Computed properties of CuFeSb (P4/nmm)

The starting structure is a calculated one from the Materials Cloud three-dimensional crystals database, as copied in the data set Massive Atomic Diversity.

Structure relaxed by PBEsol in the program VASP. Also run on that structure: the hybrid HSE06 (our DFT code).

Computing times, on virtual CPUs of a shared AMD EPYC server
Method | k-points | One run
PBEsol (VASP) | 9×9×6 | not given
SCAN+rVV10 (VASP) | 9×9×6 | not given
r2SCAN (our DFT code) | 9×9×6 | 46 s on 1 CPU
HSE06 (our DFT code) | 7×7×5 | 43 s on 6 CPUs
PBEsol+DMFT (w2dynamics) | 12×12×8 | not given
One run is the wall time to compute the 6-atom cell from scratch, at fixed geometry with those k-points, plus any analysis of its bands, orbitals and charges, which differs between methods. DMFT's k-points and times are for primitive cells, which can have fewer atoms, and one run covers its bands and all the iterations of its loop.

The anisotropy is the energy with the spins across an axis, as a mean over such directions, less that with them along it. Here that axis is the crystal's main axis of symmetry. It is the spin-orbit part alone, with no dipolar or shape energy, for a perfectly ordered crystal at 0 K, from the magnetic force theorem on a finer k-mesh than the one listed (in the first method, 17×17×11). In tests on 17 metals, PBEsol gave the measured sign for 16, but came within a factor of two for only 10. HSE06 tends to make a metal's bands too wide and its moments too large, so a GGA is often nearer to measurement. Bulk CuFeSb was computed with parallel spins. At its relaxed geometry under PBEsol, the lower of two antiparallel starts ends about 30 meV per magnetic atom higher, and no other order was tried.

Formation energy (eV/atom): PBEsol gives 0.013
Spin moment per atom (μB): PBEsol gives 0.73, HSE06 gives 0.89
Volume per atom (Å³): PBEsol gives 15.31
Magnetocrystalline anisotropy (positive for an easy axis), in meV/atom: PBEsol gives −0.107

It has no band gap in PBEsol, and the states at the Fermi level are mainly Fe d. It has none in HSE06 either. In our DFT code, PBEsol gives a magnetocrystalline anisotropy (positive for an easy axis) of −0.170 meV/atom. rVV10 in our DFT code disagrees on the volume per atom, giving 16.49 Å³. Dynamical mean-field theory (PBEsol+DMFT in w2dynamics; U = 6.6 eV and J = 0.82 eV on Fe d; a static U of 2 eV on Sb p) describes the paramagnet at 600 K. Such results depend on U and J, and some true Mott insulators stay metals. The paramagnet is a metal whose quasiparticles are damped, so its mass enhancement is rough. It has a mass enhancement of 3.7 and unscreened d moments of up to 1.6 μB.

The measured lattice constant a is 3.9117 Å at 300 K (Sirohi et al., 2014), while PBEsol gives 3.849 Å. The measured lattice constant c is 6.2619 Å at 300 K (Sirohi et al., 2014), while PBEsol gives 6.202 Å. The measured volume per atom is 15.97 Å³ at 300 K (Sirohi et al., 2014), while PBEsol gives 15.31 Å³. The measured saturation moment per atom is 0.5667 μB at 2 K (Qian et al., 2012; it includes the orbital moment), while PBEsol gives 0.73 μB.

At 0 K, PBEsol finds no imaginary vibration at the zone centre.

The crystal is tetragonal (P4/nmm). Its primitive cell in JSON:
{"lattice_angstrom": [[3.8488, 0.0, 0.0], [0.0, 3.8488, 0.0], [0.0, 0.0, 6.2025]], "species": ["Fe", "Fe", "Cu", "Cu", "Sb", "Sb"], "fractional": [[0.0, 0.0, 0.0], [0.5, 0.5, 0.0], [0.5, 0.0, 0.2743], [0.0, 0.5, 0.7257], [0.5, 0.0, 0.7008], [0.0, 0.5, 0.2992]]}